Relaxed structures: ZrTiN2

In ZrTiN2, one N atom in 16 (next to 2 Ti and 4 Zr) was replaced by B, O or P. All runs used one cell of 32 atoms, in which the atoms and the lattice relaxed.

B substituting for N (next to 2 Ti and 4 Zr) in ZrTiN2 (P4/mmm), 1 in 16, relaxed in PBE (Quantum ESPRESSO):
{"group": "I4/mmm", "cell": {"a": 8.948, "c": 8.9}, "sites": [["B", "2a", 0, 0, 0], ["N", "2b", 0, 0, 0.5], ["N", "4c", 0, 0.5, 0], ["N", "8h", 0.2487, 0.2487, 0.5], ["N", "16n", 0, 0.2513, 0.2511], ["Ti", "4d", 0, 0.5, 0.25], ["Ti", "4e", 0, 0, 0.245], ["Ti", "8f", 0.25, 0.25, 0.25], ["Zr", "8i", 0, 0.2526, 0], ["Zr", "8j", 0, 0.2493, 0.5]]}

O substituting for N (next to 2 Ti and 4 Zr) in ZrTiN2 (P4/mmm), 1 in 16, relaxed in PBE (Quantum ESPRESSO):
{"group": "I4/mmm", "cell": {"a": 8.902, "c": 8.902}, "sites": [["N", "2b", 0, 0, 0.5], ["N", "4c", 0, 0.5, 0], ["N", "8h", 0.2491, 0.2491, 0], ["N", "16n", 0, 0.2477, 0.249], ["O", "2a", 0, 0, 0], ["Ti", "4d", 0, 0.5, 0.25], ["Ti", "4e", 0, 0, 0.2671], ["Ti", "8f", 0.25, 0.25, 0.25], ["Zr", "8i", 0, 0.2561, 0], ["Zr", "8j", 0, 0.2506, 0.5]]}

P substituting for N (next to 2 Ti and 4 Zr) in ZrTiN2 (P4/mmm), 1 in 16, relaxed in PBE (Quantum ESPRESSO):
{"group": "I4/mmm", "cell": {"a": 9.043, "c": 8.93}, "sites": [["N", "2b", 0, 0, 0.5], ["N", "4c", 0, 0.5, 0], ["N", "8h", 0.2484, 0.2484, 0.5], ["N", "16n", 0, 0.2526, 0.2513], ["P", "2a", 0, 0, 0], ["Ti", "4d", 0, 0.5, 0.25], ["Ti", "4e", 0, 0, 0.2635], ["Ti", "8f", 0.25, 0.25, 0.25], ["Zr", "8i", 0, 0.2645, 0], ["Zr", "8j", 0, 0.2486, 0.5]]}
